Computed properties of SbP3S6 (Pmc21)

This crystal was built from Sb2S3 (Pmn21) by replacing 75% of the Sb by P in an ordered pattern.

The geometry is from r2SCAN+D3(BJ) (VASP, 450 eV cutoff) under symmetry constraints. Single-point runs followed with the hybrid HSE06+D3(BJ) (VASP). Values from rev-vdW-DF2 (VASP) follow a separate relaxation.

Computing times, on virtual CPUs of a shared AMD EPYC server
Method | k-points | One run
r2SCAN+D3(BJ) (VASP) | 6×2×2 | not given
r2SCAN+D3(BJ) (GPAW) | 6×2×2 | 33 min on 8 CPUs
rev-vdW-DF2 (VASP) | 6×2×2 | not given
TM (VASP) | 6×2×2 | not given
HSE06+D3(BJ) (VASP) | 3×1×1 | not given
HSEsol (VASP) | 3×1×1 | not given
One run is the wall time to compute the 20-atom cell from scratch, at fixed geometry with those k-points, plus any analysis of its bands, orbitals and charges, which differs between methods.

A machine-learned potential finds that this structure, once disturbed, distorts and gains at least 23 meV per atom. Spin-orbit coupling is left out of the properties listed below, though the crystal holds Sb. The formation energy's elemental references include orthorhombic P and the S8 molecule.

Band gap (eV): r2SCAN+D3(BJ) gives 0.62, HSE06+D3(BJ) gives 1.09, rev-vdW-DF2 gives 0.45
Formation energy (eV/atom): r2SCAN+D3(BJ) gives −0.137, rev-vdW-DF2 gives −0.179
Volume per atom (Å³): r2SCAN+D3(BJ) gives 21.59, rev-vdW-DF2 gives 21.24
Harmonic-mean electron mass (m_e): r2SCAN+D3(BJ) gives 0.440, rev-vdW-DF2 gives 0.425

In r2SCAN+D3(BJ) the gap is nearly direct; the valence edge is mainly S p.

The crystal is orthorhombic (Pmc21). Its primitive cell in extended XYZ format, in Å:
20
Lattice="3.4389 0 0 0 11.2434 0 0 0 11.1691" pbc="T T T"
S 0 1.313 4.447
S 1.719 9.85 10.149
S 0 3.323 1.041
S 1.719 7.721 6.394
S 0 5.143 8.493
S 1.719 6.186 3.143
S 0 6.935 0.405
S 1.719 4.228 5.873
S 0 8.944 3.812
S 1.719 2.099 9.628
S 0 10.765 7.529
S 1.719 0.564 1.71
P 0 1.431 0.079
P 0 3.542 7.109
P 1.719 7.66 1.659
P 0 7.052 4.773
P 0 9.164 8.912
P 1.719 2.038 3.194
Sb 1.719 10.049 5.592
Sb 1.719 4.427 10.43